Relaxed structures: NiCr2O4

In NiCr2O4, one Ni atom in 4 was replaced by Fe, In or Pt. All runs used one cell of 28 atoms, in which the atoms and the lattice relaxed.

Fe substituting for Ni in NiCr2O4 (I41/amd), 1 in 4, spin-polarized, relaxed in PBEsol:
{"group": "P-4m2", "cell": {"a": 5.851, "c": 8.215}, "sites": [["Cr", "4j", 0, 0.2518, 0.1229], ["Cr", "4k", 0.2537, 0.5, 0.3745], ["Fe", "1d", 0, 0, 0.5], ["Ni", "1b", 0.5, 0.5, 0], ["Ni", "2g", 0, 0.5, 0.7566], ["O", "4j", 0, 0.2211, 0.8856], ["O", "4j", 0, 0.2729, 0.3652], ["O", "4k", 0.2253, 0.5, 0.137], ["O", "4k", 0.2726, 0.5, 0.614]]}

Fe substituting for Ni in NiCr2O4 (I41/amd), 1 in 4, spin-polarized, relaxed in r2SCAN:
{"group": "P-4m2", "cell": {"a": 5.961, "c": 8.162}, "sites": [["Cr", "4j", 0, 0.2506, 0.1242], ["Cr", "4k", 0.2513, 0.5, 0.3742], ["Fe", "1d", 0, 0, 0.5], ["Ni", "1b", 0.5, 0.5, 0], ["Ni", "2g", 0, 0.5, 0.7575], ["O", "4j", 0, 0.2192, 0.8813], ["O", "4j", 0, 0.276, 0.369], ["O", "4k", 0.2211, 0.5, 0.132], ["O", "4k", 0.2747, 0.5, 0.6176]]}

In substituting for Ni in NiCr2O4 (I41/amd), 1 in 4, spin-polarized, relaxed in r2SCAN:
{"group": "P-4m2", "cell": {"a": 6.007, "c": 8.192}, "sites": [["Cr", "4j", 0, 0.2527, 0.1204], ["Cr", "4k", 0.2556, 0.5, 0.3715], ["In", "1d", 0, 0, 0.5], ["Ni", "1b", 0.5, 0.5, 0], ["Ni", "2g", 0, 0.5, 0.7622], ["O", "4j", 0, 0.2157, 0.8796], ["O", "4j", 0, 0.2843, 0.3629], ["O", "4k", 0.2193, 0.5, 0.1303], ["O", "4k", 0.2758, 0.5, 0.6161]]}

Pt substituting for Ni in NiCr2O4 (I41/amd), 1 in 4, spin-polarized, relaxed in PBEsol (doubtful):
{"group": "P-4m2", "cell": {"a": 5.871, "c": 8.282}, "sites": [["Cr", "4j", 0, 0.2506, 0.121], ["Cr", "4k", 0.2532, 0.5, 0.3725], ["Ni", "1b", 0.5, 0.5, 0], ["Ni", "2g", 0, 0.5, 0.7481], ["O", "4j", 0, 0.2248, 0.8851], ["O", "4j", 0, 0.2887, 0.3518], ["O", "4k", 0.2251, 0.5, 0.1332], ["O", "4k", 0.275, 0.5, 0.6117], ["Pt", "1d", 0, 0, 0.5]]}

Pt substituting for Ni in NiCr2O4 (I41/amd), 1 in 4, spin-polarized, relaxed in r2SCAN:
{"group": "P-4m2", "cell": {"a": 5.92, "c": 8.416}, "sites": [["Cr", "4j", 0, 0.2517, 0.1205], ["Cr", "4k", 0.2513, 0.5, 0.3713], ["Ni", "1b", 0.5, 0.5, 0], ["Ni", "2g", 0, 0.5, 0.7519], ["O", "4j", 0, 0.2225, 0.8837], ["O", "4j", 0, 0.2838, 0.3482], ["O", "4k", 0.2273, 0.5, 0.1319], ["O", "4k", 0.2713, 0.5, 0.6113], ["Pt", "1d", 0, 0, 0.5]]}
